Relaxed structures: LaPd3

In LaPd3, every La atom was replaced by Mg, Sc or Lu. Each began in the structure of LaPd3, and the atoms and the lattice relaxed within its symmetry.

MgPd3 (Pm-3m), held on the lattice of LaPd3, relaxed in PBEsol (our DFT code):
{"group": "Pm-3m", "cell": {"a": 4.151}, "sites": [["Mg", "1a", 0, 0, 0], ["Pd", "3c", 0, 0.5, 0.5]]}

MgPd3 (Pm-3m), held on the lattice of LaPd3, relaxed in PBE (VASP):
{"group": "Pm-3m", "cell": {"a": 4.231}, "sites": [["Mg", "1a", 0, 0, 0], ["Pd", "3c", 0, 0.5, 0.5]]}

MgPd3 (Pm-3m), held on the lattice of LaPd3, relaxed in r2SCAN (our DFT code):
{"group": "Pm-3m", "cell": {"a": 4.201}, "sites": [["Mg", "1a", 0, 0, 0], ["Pd", "3c", 0, 0.5, 0.5]]}
